Relaxed structures: LaRu2In2B

One point defect at a time was put into LaRu2In2B: Ru vacancy; La vacancy; He interstitial. The perfect cell has 24 atoms. Its lattice was held, and the atoms relaxed.

A neutral Ru vacancy in LaRu2In2B (P4/mmm), 24-atom cell, relaxed in r2SCAN:
{"group": "Immm", "cell": {"a": 8.612, "b": 8.612, "c": 12.117}, "sites": [["B", "4e", 0.249, 0, 0], ["B", "4f", 0.2497, 0, 0.5], ["In", "8l", 0, 0.2134, 0.1216], ["In", "8l", 0, 0.2488, 0.363], ["La", "8m", 0.236, 0.5, 0.2355], ["Ru", "2b", 0, 0.5, 0.5], ["Ru", "2c", 0, 0, 0.5], ["Ru", "2d", 0, 0.5, 0], ["Ru", "8n", 0.2439, 0.253, 0.5]]}

A neutral Ru vacancy in LaRu2In2B (P4/mmm), 24-atom cell, relaxed in PBEsol:
{"group": "Immm", "cell": {"a": 8.544, "b": 8.544, "c": 12.003}, "sites": [["B", "4e", 0.2479, 0, 0], ["B", "4f", 0.2498, 0, 0.5], ["In", "8l", 0, 0.2083, 0.122], ["In", "8l", 0, 0.2489, 0.3613], ["La", "8m", 0.2342, 0.5, 0.2337], ["Ru", "2b", 0, 0.5, 0.5], ["Ru", "2c", 0, 0, 0.5], ["Ru", "2d", 0, 0.5, 0], ["Ru", "8n", 0.2434, 0.2518, 0.5]]}

A neutral La vacancy in LaRu2In2B (P4/mmm), 24-atom cell, relaxed in r2SCAN:
{"group": "I4/mmm", "cell": {"a": 8.612, "c": 12.117}, "sites": [["B", "4d", 0, 0.5, 0.25], ["B", "4e", 0, 0, 0.2617], ["In", "16m", 0.2256, 0.2256, 0.1173], ["La", "2b", 0, 0, 0.5], ["La", "4c", 0, 0.5, 0], ["Ru", "16n", 0, 0.2511, 0.2694]]}

A neutral La vacancy in LaRu2In2B (P4/mmm), 24-atom cell, relaxed in PBEsol:
{"group": "I4/mmm", "cell": {"a": 8.544, "c": 12.003}, "sites": [["B", "4d", 0, 0.5, 0.25], ["B", "4e", 0, 0, 0.2627], ["In", "16m", 0.2235, 0.2235, 0.1164], ["La", "2b", 0, 0, 0.5], ["La", "4c", 0, 0.5, 0], ["Ru", "16n", 0, 0.2513, 0.2712]]}

A neutral He interstitial in LaRu2In2B (P4/mmm), 24-atom cell, relaxed in r2SCAN:
25
Lattice="-4.3059 -4.3059 6.0586 4.3059 4.3059 6.0586 -4.3059 4.3059 -6.0586" pbc="T T T"
B -4.306 4.301 -3.075
In -6.421 2.153 -1.448
In -2.191 2.153 -1.448
In -6.416 2.153 1.385
In -2.196 2.153 1.385
Ru 0 2.153 2.906
Ru -6.46 0 2.996
B -4.306 0.004 3.035
Ru -2.152 0 2.996
Ru -4.306 2.153 3.022
B -4.306 4.302 3.035
Ru -2.152 4.306 2.996
B 0 4.31 2.984
Ru 0 6.459 2.967
Ru -4.306 -2.153 3.081
In -2.078 2.153 4.587
In 2.078 2.153 4.587
La 0 0 6.043
He -4.306 2.153 5.997
La 0 4.306 6.043
La -4.306 -4.206 6.057
La -4.306 -0.1 6.057
In -2.083 2.153 7.465
In 2.083 2.153 7.465
Ru -2.154 0 9.055

A neutral He interstitial in LaRu2In2B (P4/mmm), 24-atom cell, relaxed in PBEsol:
25
Lattice="-4.272 -4.272 6.0017 4.272 4.272 6.0017 -4.272 4.272 -6.0017" pbc="T T T"
B -4.272 4.267 -3.042
In -6.371 2.136 -1.424
In -2.173 2.136 -1.424
La 0 0.089 0.01
La 0 4.183 0.01
La -4.272 4.268 -0.013
In -6.364 2.136 1.358
In -2.18 2.136 1.358
Ru 0 2.136 2.877
Ru 0 6.408 2.934
Ru -4.272 -2.136 3.047
Ru -6.41 0 2.965
B -4.272 0.004 3.012
Ru -2.134 0 2.965
Ru -4.272 2.136 2.994
B -4.272 4.268 3.012
Ru -2.134 4.272 2.965
B 0 4.277 2.96
In -2.06 2.136 4.557
In 2.06 2.136 4.557
He -4.272 2.136 5.931
La 0 4.276 5.989
In -2.067 2.136 7.378
In 2.067 2.136 7.378
Ru -2.138 0 8.967
